Relaxed structures: HfTaSe4

In HfTaSe4, every Ta atom was replaced by V or Sn. Each began in the structure of HfTaSe4, and the atoms and the lattice relaxed within its symmetry.

HfSnSe4 (P2/m), relaxed in PBE+D3(BJ) (VASP):
{"group": "P2/m", "cell": {"a": 6.022, "b": 3.759, "c": 6.669, "beta": 91.64}, "sites": [["Hf", "1a", 0, 0, 0], ["Se", "2m", 0.2623, 0, 0.6782], ["Se", "2n", 0.2636, 0.5, 0.1626], ["Sn", "1f", 0, 0.5, 0.5]]}

HfVSe4 (P2/m), held on the lattice of HfTaSe4, spin-polarized, relaxed in PBE+D3(BJ) (VASP):
{"group": "P2/m", "cell": {"a": 6.089, "b": 3.561, "c": 6.193, "beta": 90.05}, "sites": [["Hf", "1a", 0, 0, 0], ["Se", "2m", 0.2524, 0, 0.3482], ["Se", "2n", 0.2642, 0.5, 0.8218], ["V", "1f", 0, 0.5, 0.5]]}
